Relaxed structures: Mg2Ga2S5

One point defect at a time was put into Mg2Ga2S5: Ga vacancy; S-on-Ga antisite; H interstitial. The perfect cell has 36 atoms. Its lattice was held, and the atoms relaxed.

Mg2Ga2S5 (P-3m1), relaxed in r2SCAN+D3(BJ):
{"group": "P-3m1", "cell": {"a": 3.683, "c": 15.193}, "sites": [["Ga", "2d", "1/3", "2/3", 0.3304], ["Mg", "2d", "1/3", "2/3", 0.901], ["S", "1a", 0, 0, 0], ["S", "2d", "1/3", "2/3", 0.1871], ["S", "2d", "1/3", "2/3", 0.6046]]}

Mg2Ga2S5 (P-3m1), relaxed in rVV10:
{"group": "P-3m1", "cell": {"a": 3.745, "c": 15.279}, "sites": [["Ga", "2d", "1/3", "2/3", 0.332], ["Mg", "2d", "1/3", "2/3", 0.9001], ["S", "1a", 0, 0, 0], ["S", "2d", "1/3", "2/3", 0.187], ["S", "2d", "1/3", "2/3", 0.6015]]}

A neutral Ga vacancy in Mg2Ga2S5 (P-3m1), 36-atom cell, spin-polarized, relaxed in r2SCAN+D3(BJ):
{"group": "P3m1", "cell": {"a": 7.366, "c": 15.193}, "sites": [["Ga", "1c", "2/3", "1/3", 0.3318], ["Ga", "3d", 0.0081, 0.5041, 0.6686], ["Ga", "3d", 0.1661, 0.3322, 0.3325], ["Mg", "1a", 0, 0, 0.1007], ["Mg", "1c", "2/3", "1/3", 0.899], ["Mg", "3d", 0.0002, 0.5001, 0.1012], ["Mg", "3d", 0.1731, 0.3463, 0.9036], ["S", "1a", 0, 0, 0.3978], ["S", "1a", 0, 0, 0.7431], ["S", "1b", "1/3", "2/3", 0.0051], ["S", "1c", "2/3", "1/3", 0.187], ["S", "1c", "2/3", "1/3", 0.6104], ["S", "3d", 0.0001, 0.5, 0.8151], ["S", "3d", 0.161, 0.322, 0.6153], ["S", "3d", 0.1663, 0.3327, 0.1886], ["S", "3d", 0.3269, 0.1635, 0.9977], ["S", "3d", 0.5002, 0.0004, 0.3966]]}

A neutral Ga vacancy in Mg2Ga2S5 (P-3m1), 36-atom cell, spin-polarized, relaxed in rVV10:
{"group": "P3m1", "cell": {"a": 7.489, "c": 15.279}, "sites": [["Ga", "1c", "2/3", "1/3", 0.3332], ["Ga", "3d", 0.0081, 0.5041, 0.6664], ["Ga", "3d", 0.166, 0.332, 0.3342], ["Mg", "1a", 0, 0, 0.101], ["Mg", "1c", "2/3", "1/3", 0.8974], ["Mg", "3d", 0.001, 0.5005, 0.1019], ["Mg", "3d", 0.1722, 0.3444, 0.9022], ["S", "1a", 0, 0, 0.4012], ["S", "1a", 0, 0, 0.7483], ["S", "1b", "1/3", "2/3", 0.0047], ["S", "1c", "2/3", "1/3", 0.1865], ["S", "1c", "2/3", "1/3", 0.6065], ["S", "3d", 0.0001, 0.5, 0.8147], ["S", "3d", 0.1603, 0.3205, 0.6128], ["S", "3d", 0.1662, 0.3324, 0.1885], ["S", "3d", 0.3266, 0.1633, 0.9973], ["S", "3d", 0.5002, 0.0004, 0.3998]]}

A neutral S-on-Ga antisite in Mg2Ga2S5 (P-3m1), 36-atom cell, relaxed in r2SCAN+D3(BJ):
36
Lattice="7.3664 0 0 -3.6832 6.3795 0 0 0 15.1934" pbc="T T T"
S 0.061 6.342 0.052
Mg 0.025 2.11 1.507
Mg 3.727 2.116 1.528
Mg -1.813 5.28 1.528
Mg 1.892 5.285 1.547
S 1.865 1.047 2.826
S 3.719 4.23 2.842
S 5.556 1.046 2.856
S 0.029 4.231 2.856
Ga 1.82 1.073 5.006
Ga 5.513 1.07 5.04
Ga -0.014 4.256 5.04
Ga 3.668 4.259 5.023
S -0.008 2.129 6.02
S 3.656 2.136 5.995
S -1.866 5.331 5.995
S 1.836 5.317 6.005
S 5.141 1.046 8.957
S -0.179 4.59 8.957
S 3.536 4.335 9.212
S 1.62 1.188 9.454
Ga 1.612 5.446 10.08
Ga 3.66 2.211 10.158
Ga -1.928 5.29 10.158
S 0.051 2.095 10.48
S 1.837 5.316 12.286
S 3.755 2.123 12.352
S -1.805 5.252 12.352
S 0.176 2.022 12.485
Mg 5.526 0.991 13.716
Mg 3.69 4.247 13.653
Mg 0.06 4.284 13.716
Mg 2.015 0.961 13.763
S -1.789 3.156 15.173
S 1.884 3.166 15.188
S -3.643 6.351 15.188

A neutral S-on-Ga antisite in Mg2Ga2S5 (P-3m1), 36-atom cell, relaxed in rVV10:
36
Lattice="7.4894 0 0 -3.7447 6.486 0 0 0 15.2786" pbc="T T T"
S 0.051 6.454 0.048
Mg 0.019 2.148 1.529
Mg 3.782 2.153 1.55
Mg -1.848 5.374 1.55
Mg 1.914 5.378 1.569
S 1.889 1.069 2.843
S 5.642 1.067 2.871
S 0.022 4.305 2.871
S 3.774 4.305 2.852
Ga 1.849 1.092 5.062
Ga 5.604 1.088 5.094
Ga -0.015 4.327 5.094
Ga 3.728 4.331 5.074
S -0.01 2.165 6.105
S 3.716 2.174 6.077
S -1.899 5.42 6.077
S 1.867 5.405 6.085
S 5.251 1.058 8.976
S -0.165 4.649 8.976
S 3.611 4.398 9.218
S 1.673 1.194 9.448
Ga 1.657 5.526 10.117
Ga 3.737 2.239 10.194
Ga -1.945 5.369 10.194
S 0.067 2.12 10.486
S 3.81 2.162 12.427
S -1.842 5.344 12.427
S 1.866 5.406 12.363
S 0.165 2.064 12.531
Mg 3.747 4.32 13.717
Mg 2.034 0.985 13.825
Mg 5.614 1.012 13.779
Mg 0.056 4.357 13.779
S -1.818 3.209 15.259
S 1.91 3.224 15.274
S -3.711 6.459 15.274

A neutral H interstitial in Mg2Ga2S5 (P-3m1), 36-atom cell, relaxed in r2SCAN+D3(BJ):
37
Lattice="7.3664 0 0 -3.6832 6.3795 0 0 0 15.1934" pbc="T T T"
S 7.332 0.05 0.015
S 1.785 3.224 0.006
S 5.49 3.231 0.05
S 3.649 0.074 0.112
Mg -0.03 2.163 1.589
Mg 3.643 2.185 1.627
Mg -1.884 5.365 1.625
Mg 1.819 5.358 1.605
S 1.803 1.112 2.912
S 5.496 1.108 2.907
S -0.03 4.29 2.9
S 3.648 4.301 2.902
Ga 1.817 1.104 5.11
Ga 5.502 1.103 5.103
Ga -0.023 4.294 5.098
Ga 3.659 4.295 5.104
S -0.026 2.166 6.075
S 3.661 2.17 6.065
S -1.868 5.351 6.065
S 1.819 5.354 6.066
S 1.904 1.014 9.151
S 5.442 1.015 9.15
S 0.005 4.3 9.176
S 3.682 4.255 9.239
Ga -0.025 2.083 9.873
Ga 3.664 2.116 10.183
Ga -1.838 5.309 10.185
Ga 1.824 5.32 10.165
H 0.774 3.277 12.137
S 0.072 2.096 12.202
S 3.691 2.136 12.391
S -1.832 5.308 12.393
S 1.807 5.344 12.386
Mg 3.662 4.28 13.712
Mg 1.866 1.05 13.755
Mg 5.457 1.102 13.825
Mg -0.068 4.401 13.913

A neutral H interstitial in Mg2Ga2S5 (P-3m1), 36-atom cell, relaxed in rVV10:
37
Lattice="7.4894 0 0 -3.7447 6.486 0 0 0 15.2786" pbc="T T T"
S 7.45 0.057 0.016
S 1.81 3.283 0.006
S 5.584 3.294 0.049
S 3.709 0.094 0.117
Mg -0.03 2.204 1.61
Mg 1.851 5.457 1.632
Mg 3.708 2.228 1.657
Mg -1.917 5.465 1.653
S 1.834 1.14 2.926
S 5.591 1.134 2.922
S -0.029 4.368 2.911
S 3.709 4.38 2.909
Ga -0.024 4.369 5.149
Ga 1.85 1.119 5.163
Ga 5.589 1.118 5.157
Ga 3.717 4.364 5.154
S -0.026 2.204 6.149
S 3.72 2.206 6.146
S -1.899 5.441 6.142
S 1.848 5.442 6.145
S 1.979 1.006 9.142
S 5.526 1.019 9.14
S 0.011 4.378 9.175
S 3.753 4.32 9.255
Ga 0.002 2.102 9.855
Ga 3.747 2.144 10.222
Ga -1.845 5.393 10.228
Ga 1.863 5.408 10.204
H 0.686 3.31 12.206
S 0.065 2.082 12.257
S 3.743 2.173 12.466
S -1.859 5.385 12.475
S 1.834 5.441 12.462
Mg 1.889 1.069 13.822
Mg 3.714 4.355 13.775
Mg 5.551 1.138 13.892
Mg -0.064 4.497 14.02
